Relaxed structures: Sn4Ge2STe5

In Sn4Ge2STe5, every Ge atom was replaced by Cd or Pb. Each began in the structure of Sn4Ge2STe5, and the atoms and the lattice relaxed within its symmetry.

Sn4Ge2STe5 (P3m1), relaxed in PBEsol (VASP):
{"group": "P3m1", "cell": {"a": 4.284, "c": 21.203}, "sites": [["Ge", "1b", "1/3", "2/3", 0.2613], ["Ge", "1b", "1/3", "2/3", 0.7432], ["S", "1a", 0, 0, 0.3327], ["Sn", "1a", 0, 0, 0.0921], ["Sn", "1a", 0, 0, 0.5749], ["Sn", "1c", "2/3", "1/3", 0.3945], ["Sn", "1c", "2/3", "1/3", 0.9117], ["Te", "1a", 0, 0, 0.828], ["Te", "1b", "1/3", "2/3", 0.0085], ["Te", "1b", "1/3", "2/3", 0.4916], ["Te", "1c", "2/3", "1/3", 0.1896], ["Te", "1c", "2/3", "1/3", 0.672]]}

Sn4Cd2STe5 (P3m1), unstable to distortion according to a learned potential, relaxed in PBEsol (VASP):
{"group": "P3m1", "cell": {"a": 4.34, "c": 20.89}, "sites": [["Cd", "1b", "1/3", "2/3", 0.2639], ["Cd", "1b", "1/3", "2/3", 0.7478], ["S", "1a", 0, 0, 0.3278], ["Sn", "1a", 0, 0, 0.0947], ["Sn", "1a", 0, 0, 0.5773], ["Sn", "1c", "2/3", "1/3", 0.3988], ["Sn", "1c", "2/3", "1/3", 0.9175], ["Te", "1a", 0, 0, 0.8273], ["Te", "1b", "1/3", "2/3", 0.0056], ["Te", "1b", "1/3", "2/3", 0.4882], ["Te", "1c", "2/3", "1/3", 0.1835], ["Te", "1c", "2/3", "1/3", 0.6674]]}

Sn4Pb2STe5 (P3m1), relaxed in PBEsol (VASP):
{"group": "P3m1", "cell": {"a": 4.42, "c": 21.615}, "sites": [["Pb", "1b", "1/3", "2/3", 0.2649], ["Pb", "1b", "1/3", "2/3", 0.7474], ["S", "1a", 0, 0, 0.3367], ["Sn", "1a", 0, 0, 0.0905], ["Sn", "1a", 0, 0, 0.5731], ["Sn", "1c", "2/3", "1/3", 0.4032], ["Sn", "1c", "2/3", "1/3", 0.9213], ["Te", "1a", 0, 0, 0.8371], ["Te", "1b", "1/3", "2/3", 0.0056], ["Te", "1b", "1/3", "2/3", 0.4884], ["Te", "1c", "2/3", "1/3", 0.1744], ["Te", "1c", "2/3", "1/3", 0.6574]]}

Sn4Cd2STe5 (P3m1), held on the lattice of Sn4Ge2STe5, relaxed in r2SCAN (VASP):
{"group": "P3m1", "cell": {"a": 4.316, "c": 22.323}, "sites": [["Cd", "1b", "1/3", "2/3", 0.2722], ["Cd", "1b", "1/3", "2/3", 0.7563], ["S", "1a", 0, 0, 0.3189], ["Sn", "1a", 0, 0, 0.0976], ["Sn", "1a", 0, 0, 0.5829], ["Sn", "1c", "2/3", "1/3", 0.4058], ["Sn", "1c", "2/3", "1/3", 0.9211], ["Te", "1a", 0, 0, 0.8217], ["Te", "1b", "1/3", "2/3", 0.4847], ["Te", "1b", "1/3", "2/3", 0.9999], ["Te", "1c", "2/3", "1/3", 0.1764], ["Te", "1c", "2/3", "1/3", 0.6624]]}

Sn4Cd2STe5 (P3m1), held on the lattice of Sn4Ge2STe5, relaxed in PBEsol (VASP):
{"group": "P3m1", "cell": {"a": 4.28, "c": 21.302}, "sites": [["Cd", "1b", "1/3", "2/3", 0.2646], ["Cd", "1b", "1/3", "2/3", 0.7481], ["S", "1a", 0, 0, 0.3274], ["Sn", "1a", 0, 0, 0.0949], ["Sn", "1a", 0, 0, 0.5778], ["Sn", "1c", "2/3", "1/3", 0.3995], ["Sn", "1c", "2/3", "1/3", 0.9173], ["Te", "1a", 0, 0, 0.8268], ["Te", "1b", "1/3", "2/3", 0.0051], ["Te", "1b", "1/3", "2/3", 0.4882], ["Te", "1c", "2/3", "1/3", 0.1831], ["Te", "1c", "2/3", "1/3", 0.6672]]}
